Relaxed structures: Fe3Al

In Fe3Al, one Al atom in 8 was replaced by Mg, Ru or Pd. All runs used one cell of 32 atoms, in which the atoms and the lattice relaxed.

Mg substituting for Al in Fe3Al (Fm-3m), 1 in 8, spin-polarized, relaxed in PBEsol (VASP):
{"group": "Fm-3m", "cell": {"a": 11.357}, "sites": [["Al", "4a", 0, 0, 0], ["Al", "24d", 0, 0.25, 0.25], ["Fe", "8c", 0.25, 0.25, 0.25], ["Fe", "24e", 0, 0, 0.2492], ["Fe", "32f", 0.1253, 0.1253, 0.1253], ["Fe", "32f", 0.1267, 0.1267, 0.3733], ["Mg", "4b", 0, 0, 0.5]]}

Mg substituting for Al in Fe3Al (Fm-3m), 1 in 8, spin-polarized, relaxed in r2SCAN (VASP) (doubtful):
{"group": "Fm-3m", "cell": {"a": 11.602}, "sites": [["Al", "4a", 0, 0, 0], ["Al", "24d", 0, 0.25, 0.25], ["Fe", "8c", 0.25, 0.25, 0.25], ["Fe", "24e", 0, 0, 0.2481], ["Fe", "32f", 0.1254, 0.1254, 0.1254], ["Fe", "32f", 0.1261, 0.1261, 0.3739], ["Mg", "4b", 0, 0, 0.5]]}

Ru substituting for Al in Fe3Al (Fm-3m), 1 in 8, spin-polarized, relaxed in PBEsol (VASP):
{"group": "Fm-3m", "cell": {"a": 11.33}, "sites": [["Al", "4a", 0, 0, 0], ["Al", "24d", 0, 0.25, 0.25], ["Fe", "8c", 0.25, 0.25, 0.25], ["Fe", "24e", 0, 0, 0.2482], ["Fe", "32f", 0.1243, 0.1243, 0.3757], ["Fe", "32f", 0.1251, 0.1251, 0.1251], ["Ru", "4b", 0, 0, 0.5]]}

Ru substituting for Al in Fe3Al (Fm-3m), 1 in 8, spin-polarized, relaxed in r2SCAN (VASP) (doubtful):
{"group": "Fm-3m", "cell": {"a": 11.604}, "sites": [["Al", "4a", 0, 0, 0], ["Al", "24d", 0, 0.25, 0.25], ["Fe", "8c", 0.25, 0.25, 0.25], ["Fe", "24e", 0, 0, 0.2464], ["Fe", "32f", 0.1235, 0.1235, 0.3765], ["Fe", "32f", 0.1248, 0.1248, 0.1248], ["Ru", "4b", 0, 0, 0.5]]}

Pd substituting for Al in Fe3Al (Fm-3m), 1 in 8, spin-polarized, relaxed in PBEsol (VASP):
{"group": "Fm-3m", "cell": {"a": 11.36}, "sites": [["Al", "4a", 0, 0, 0], ["Al", "24d", 0, 0.25, 0.25], ["Fe", "8c", 0.25, 0.25, 0.25], ["Fe", "24e", 0, 0, 0.2489], ["Fe", "32f", 0.1254, 0.1254, 0.1254], ["Fe", "32f", 0.1266, 0.1266, 0.3734], ["Pd", "4b", 0, 0, 0.5]]}

Pd substituting for Al in Fe3Al (Fm-3m), 1 in 8, spin-polarized, relaxed in r2SCAN (VASP) (doubtful):
{"group": "Fm-3m", "cell": {"a": 11.606}, "sites": [["Al", "4a", 0, 0, 0], ["Al", "24d", 0, 0.25, 0.25], ["Fe", "8c", 0.25, 0.25, 0.25], ["Fe", "24e", 0, 0, 0.2471], ["Fe", "32f", 0.1249, 0.1249, 0.1249], ["Fe", "32f", 0.1253, 0.1253, 0.3747], ["Pd", "4b", 0, 0, 0.5]]}
